Relaxed structures: FePbO3

Sheets with different numbers of (0001) layers were taken from layered FePbO3, stacked as in the bulk. Indices refer to the conventional cell of the ordered crystal (R-3). Each sheet stands free in vacuum, and its atoms and in-plane lattice relaxed.

FePbO3 (R-3), spin-polarized, relaxed in r2SCAN+rVV10 (VASP):
{"group": "R-3", "cell": {"a": 4.958, "c": 20.162}, "sites": [["Fe", "6c", 0, 0, 0.3333], ["O", "18f", 0.0001, 0.6228, 0.0513], ["Pb", "6c", 0, 0, 0.1101]]}

FePbO3 (R-3), spin-polarized, relaxed in rev-vdW-DF2 (VASP):
{"group": "R-3", "cell": {"a": 5.008, "c": 20.158}, "sites": [["Fe", "6c", 0, 0, 0.3333], ["O", "18f", 0, 0.6205, 0.0513], ["Pb", "6c", 0, 0, 0.11]]}

A sheet of FePbO3 (R-3), 1 layer, spin-polarized, relaxed in r2SCAN+rVV10 (VASP):
10
Lattice="5.0507 0 0 -2.5254 4.3741 0 0 0 17.4165" pbc="T T F"
Pb 0 0 6.476
O 3.156 0 7.635
O 0.947 1.641 7.635
O -1.578 2.734 7.635
Fe 2.525 1.458 8.708
Fe 0 2.916 8.708
O 1.894 0 9.781
O -0.947 1.641 9.781
O 1.578 2.734 9.781
Pb 0 0 10.94

A sheet of FePbO3 (R-3), 1 layer, spin-polarized, relaxed in rev-vdW-DF2 (VASP) (doubtful):
10
Lattice="4.9779 0 0 -2.489 4.311 0 0 0 17.4165" pbc="T T F"
Pb 0 0 6.472
O 3.098 0 7.671
O 0.94 1.628 7.671
O -1.549 2.683 7.671
Fe 2.489 1.437 8.708
Fe 0 2.874 8.708
O 1.88 0 9.746
O -0.94 1.628 9.746
O 1.549 2.683 9.746
Pb 0 0 10.945

A sheet of FePbO3 (R-3), 2 layers, spin-polarized, relaxed in r2SCAN+rVV10 (VASP):
20
Lattice="5.0815 0 0 -2.5407 4.4007 0 0 0 24.3371" pbc="T T F"
Pb 0 0 6.678
O 0.877 1.67 7.85
O -1.533 2.806 7.85
O 0.656 4.325 7.85
Fe 2.541 1.467 8.891
Fe 0 2.934 8.911
O -0.9 1.704 9.975
O 1.515 2.77 9.975
O -0.615 4.328 9.975
Pb 0 0 11.106
Pb 0 2.934 13.231
O 3.566 0.164 14.362
O 0.9 1.23 14.362
O 3.156 3.006 14.362
Fe 0 0 15.426
Fe 2.541 1.467 15.447
O 1.533 0.128 16.487
O 4.204 1.263 16.487
O 1.885 3.009 16.487
Pb 0 2.934 17.659

A sheet of FePbO3 (R-3), 2 layers, spin-polarized, relaxed in rev-vdW-DF2 (VASP) (doubtful):
20
Lattice="4.9891 0 0 -2.4946 4.3207 0 0 0 24.3371" pbc="T T F"
Pb 0 0 6.517
O 3.11 0 7.718
O 0.939 1.627 7.718
O -1.555 2.694 7.718
Fe 2.495 1.44 8.75
Fe 0 2.88 8.752
O 1.896 0 9.791
O -0.948 1.642 9.791
O 1.547 2.679 9.791
Pb 0 0 10.978
Pb 0 2.88 13.359
O 3.442 0.202 14.546
O 0.948 1.239 14.546
O 3.093 2.88 14.546
Fe 0 0 15.585
Fe 2.495 1.44 15.587
O 1.555 0.187 16.62
O 4.05 1.253 16.62
O 1.879 2.881 16.62
Pb 0 2.88 17.82
